IrPd3Si4 (Pm)

This crystal was modelled from IrNi3Si4 (Pm; itself made from NiSi by substitution) by replacing Ni by Pd.

Structure relaxed by PBE in the program GPAW. Relaxed separately: the machine-learned potential PET-OMat-S and PBEsol (VASP).

Computing times, on virtual CPUs of a shared server
Method | k-points | One run
PBE (GPAW) | 7×11×7 | 1.7 min on 8 CPUs
PBEsol (VASP) | 7×11×7 | not given
r2SCAN (VASP) | 7×11×7 | not given
PET-OMat-S | n/a | under 1 s on 1 CPU
One run is the wall time to compute the 8-atom cell from scratch, at fixed geometry with those k-points, plus any analysis of its bands, orbitals and charges, which differs between methods.

The density of states is a broadened average over interpolated bands, and can be 20% or more from the value at the Fermi level itself.

Property | Method and value
Formation energy (eV/atom) | PBE gives −0.578, PET-OMat-S gives −0.584, PBEsol gives −0.675
Volume per atom (Å³) | PBE gives 14.95, PET-OMat-S gives 14.92, PBEsol gives 14.43
Bulk modulus (GPa) | PET-OMat-S gives 159
Density of states at E_F (states/eV per atom) | PBE gives 0.23, PBEsol gives 0.22

It has no band gap in PBE, and the states at the Fermi level are mainly Pd d and Ir d.

At 0 K, PET-OMat-S finds it unstable, with imaginary vibration in a supercell of 64 atoms (down to 32i cm⁻¹).

The crystal is monoclinic (Pm). Its primitive cell in POSCAR format:
IrPd3Si4
1.0
5.604 0 -0.0137
0 3.4629 0
-0.0153 0 6.1619
Si Pd Ir
4 3 1
Direct
0.8255 0.5 0.5672
0.17 0 0.421
0.3175 0.5 0.9307
0.6924 0 0.0796
0.5001 0 0.6963
0.4954 0.5 0.3111
0.0021 0 0.8027
0.997 0.5 0.1913